Magnetic moments of BaDyFe4O7 (P21)

The starting structure is Materials Project mp-1192895.

Method
VASP relaxed the atoms and the lattice in PBE+U, with PBE PAW potentials (O, Fe_pv, Ba_sv_GW, Dy_3), a 520 eV cutoff, Gaussian smearing of 0.05 eV, U = 5.3 eV on Fe d and 4×3×4 k-points along the computed cell's own vectors. r2SCAN was run once at that geometry, with no U, from the same starting spins. The spins are collinear and spin–orbit coupling is left out, so no moment has an orbital part. An atom's moment is the part within a sphere round it, so the atoms' moments needn't add up to the cell's. In a test, such moments on V to Ni lay typically 0.2 to 0.4 μB from measured ordered moments. In a test, a search of spin orders like the one below ended with antiparallel spins for three in four known antiferromagnets, and with parallel ones for seven in eight ferromagnets.

Computing times, on virtual CPUs of a shared Intel Xeon server
Method | k-points | Work | Runs | Total CPU time
PBE+U (VASP) | 4×3×4 | 1 cell of 26 atoms, relaxed | 14 | 63 h
r2SCAN (VASP) | 4×3×4 | 1 cell of 26 atoms, fixed geometry | 1 | 2.3 h
A total includes any relaxation, mostly from another method's geometry, and further runs for band edges, spin states, other properties or references, whose cells and meshes can differ.

The 4f electrons of Dy are frozen in the core, as in Dy³⁺, so no computed moment includes theirs. By Hund's rules the free ion has 10 μB, from spin and orbit together, and a crystal's field can lower that. The PBE+U formation energy is against the pure elements, each relaxed by the same method but with no U on Fe. It includes the fitted corrections of Wang et al. (2021) that the Materials Project uses: −0.687 eV for each O and −2.256 eV for each Fe. In a test on known compounds, such values lay typically 0.05 eV per atom from measured enthalpies, and over 0.18 in one case of ten. It doesn't show whether the crystal is stable against other compounds.

Results
Property | Method and value
Net spin moment of the 26-atom cell, without the 4f electrons of Dy | PBE+U gives 2.00 μB, r2SCAN gives 1.98 μB
Formation energy | PBE+U gives −2.268 eV/atom
Volume | PBE+U gives 14.40 Å³ per atom

In PBE+U the state given has antiparallel spins that don't cancel, and a gap at the computed k-points. Its spins started with sizes of 5 μB on Fe. The crystal was first relaxed from a start with parallel spins, and two other patterns of signs were then tried at that geometry. The lower lay 52 meV per atom of Fe below the first state, so it was relaxed in its turn and is the one given. The first had parallel spins, with a net moment of 34.00 μB for this cell. An order that wasn't tried may lie lower. The relaxation kept the symmetry of the atoms and their starting spins. Any distortions of under 0.02 Å were then averaged out.

Structure
The crystal is monoclinic, P21 (No. 4), with a = 6.355 Å, b = 9.240 Å, c = 6.378 Å, β = 91.3°. These and the sites are of the conventional cell, and the computed one has 26 atoms.

Element | Site | Position | Spin moment in PBE+U, without the 4f electrons of Dy (μB) | Spin moment in r2SCAN, without the 4f electrons of Dy (μB)
O | 2a | 0.2210, 0.9914, 0.2441 | −0.07 | −0.14
O | 2a | 0.2420, 0.4972, 0.2174 | 0.16 | 0.23
O | 2a | 0.5645, 0.2129, 0.4369 | 0.00 | 0.00
O | 2a | 0.9674, 0.2398, 0.0395 | 0.11 | 0.12
O | 2a | 0.5456, 0.7737, 0.0729 | 0.01 | 0.02
O | 2a | 0.0451, 0.2747, 0.5265 | 0.10 | 0.08
O | 2a | 0.7611, 0.4936, 0.2613 | 0.09 | 0.09
Fe | 2a | 0.0060, 0.3725, 0.2639 | 4.18 | 3.90
Fe | 2a | 0.2836, 0.1299, 0.4926 | −3.66 | −3.50
Fe | 2a | 0.2438, 0.1241, 0.0021 | −3.64 | −3.42
Fe | 2a | 0.5021, 0.3596, 0.2145 | 3.68 | 3.56
Ba | 2a | 0.2214, 0.4985, 0.7652 | 0.00 | 0.00
Dy | 2a | 0.2488, 0.7502, 0.2586 | 0.02 | 0.02